Hf7TiTa4Fe4 (C2/m)

This crystal was derived from Ti2TaMn (I4/mmm) by replacing Mn by Fe, then replacing 87.5% of the Ti by Hf in an ordered pattern.

VASP relaxed the cell in r2SCAN, with PBE PAW potentials (Ti_sv, Fe, Hf_pv, Ta_pv), a 450 eV cutoff, Gaussian smearing of 0.1 eV. A copy was also relaxed with PBEsol (VASP).

Computing times, on virtual CPUs of a shared Intel Xeon server
Method | k-points | One run
r2SCAN (VASP) | 5×6×6 | not given
PBEsol (VASP) | 5×6×6 | not given
PBEsol+DMFT (w2dynamics) | 6×6×6 | 23 min on 16 CPUs
One run is the wall time to compute the 16-atom cell from scratch, at fixed geometry with those k-points, plus any analysis of its bands, orbitals and charges, which differs between methods. DMFT's k-points and times are for primitive cells, which can have fewer atoms, and one run covers its bands and all the iterations of its loop.

r2SCAN tends to overstate a metal's moments. Bulk Hf7TiTa4Fe4 was computed with parallel spins. At its relaxed geometry under PBEsol, one antiparallel start ends about 35 meV per magnetic atom higher, and no other order was tried. That test may not hold for r2SCAN, which finds much larger moments.

The crystal is monoclinic (C2/m). Its primitive cell in extended XYZ format, in Å:
16
Lattice="-4.417 -4.4375 0 -4.4164 4.4368 0 -2.2082 2.2184 -7.1835" pbc="T T T"
Hf -4.417 2.218 0
Hf -4.417 -2.219 0
Hf -2.208 0 0
Hf -6.651 2.222 -5.113
Hf -6.6 -2.223 -5.113
Hf -4.442 0.004 -2.071
Hf -8.808 -0.005 -2.071
Ti -6.625 0 0
Fe -6.625 0 -3.617
Fe -2.208 0 -3.587
Fe -4.417 2.218 -3.597
Fe -4.417 -2.219 -3.566
Ta -6.623 2.211 -2.057
Ta -6.627 -2.212 -2.057
Ta -4.415 -0.007 -5.126
Ta -8.835 0.006 -5.126

At 0 K, the machine-learned potential MACE-MPA-0 finds no imaginary vibration in a supercell of 64 atoms. In r2SCAN it is unstable against its elements.

Property | Method and value
Formation energy (eV/atom) | r2SCAN gives 0.021, PBEsol gives −0.072
Spin moment per atom (μB) | r2SCAN gives 0.22, PBEsol gives 0.14
Volume per atom (Å³) | r2SCAN gives 17.60, PBEsol gives 16.92

It has no band gap in r2SCAN, and the states at the Fermi level are mainly Hf d, Ta d and Fe d. Dynamical mean-field theory (PBEsol+DMFT in w2dynamics; U = 6.6 eV and J = 0.82 eV on Fe d; U = 3.7 eV and J = 0.57 eV on Ti d) describes the paramagnet at 600 K. Such results depend on U and J. The paramagnet is a metal whose quasiparticles are damped, so its mass enhancement is rough. It has a mass enhancement of 1.5 and no large unscreened d moment.